Orthorhombic Bi2Co2Ga2O9 from first principles

The starting structure is that of Bi2Fe2Ga2O9 (Pbam), with Fe replaced by Co.

VASP relaxed the atoms and the lattice in PBE+U, with PBE PAW potentials (O, Co, Ga_d, Bi), a 520 eV cutoff, Gaussian smearing of 0.05 eV, U = 3.32 eV on Co d and 3×3×4 k-points along the computed cell's own vectors. r2SCAN was run once at that geometry, with no U, from the same starting spins. The spins are collinear and spin–orbit coupling is left out, so no moment has an orbital part. An atom's moment is the part within a sphere round it, so the atoms' moments needn't add up to the cell's.

Computing times, on virtual CPUs of a shared Intel Xeon server
Method | k-points | Work | Runs | Total CPU time
PBE+U (VASP) | 3×3×4 | 1 cell of 30 atoms, relaxed | 12 | 14 h
r2SCAN (VASP) | 3×3×4 | 1 cell of 30 atoms, fixed geometry | 1 | 92 min
A total includes any relaxation, mostly from another method's geometry, and further runs for band edges, spin states, other properties or references, whose cells and meshes can differ.

The PBE+U formation energy is against the pure elements, each relaxed by the same method but with no U on Co. It includes the fitted corrections of Wang et al. (2021) that the Materials Project uses: −0.687 eV for each O and −1.638 eV for each Co. In a test on known compounds, such values lay typically 0.05 eV per atom from measured enthalpies, and over 0.18 in one case of ten. It doesn't show whether the crystal is stable against other compounds.

The crystal is orthorhombic, Pbam (No. 55), with a = 7.838 Å, b = 8.237 Å, c = 5.885 Å. These and the sites are of the conventional cell, and the computed one has 30 atoms.

Element | Site | Position | Spin moment in PBE+U (μB) | Spin moment in r2SCAN (μB)
O | 8i | 0.3716, 0.2985, 0.2399 | 0.00 | 0.00
O | 4g | 0.1436, 0.0710, 0 | 0.00 | 0.00
O | 2d | 0, 1/2, 1/2 | 0.00 | 0.00
O | 4h | 0.1253, 0.0926, 1/2 | 0.00 | 0.00
Co | 4e | 0, 0, 0.2530 | 0.00 | 0.00
Ga | 4h | 0.3495, 0.1687, 1/2 | 0.00 | 0.00
Bi | 4g | 0.1637, 0.3373, 0 | 0.00 | 0.00

Property | Method and value
Net spin moment of the 30-atom cell | PBE+U gives 0.00 μB, r2SCAN gives 0.00 μB
Formation energy | PBE+U gives −1.730 eV/atom
Volume | PBE+U gives 12.67 Å³ per atom

In PBE+U the state given has no atom with a moment of 0.1 μB or more, and a gap at the computed k-points. Its spins started with sizes of 0.6 μB on Co. The crystal was first relaxed from a start with parallel spins, and two other patterns of signs were then tried at that geometry. Both ended with much the same moments as the first. An order that wasn't tried may lie lower. The same was done from high starting moments on Co, which ended 32 meV per atom higher, with up to 3.1 μB on Co. The relaxation kept the symmetry of the atoms and their starting spins. Any distortions of under 0.02 Å were then averaged out.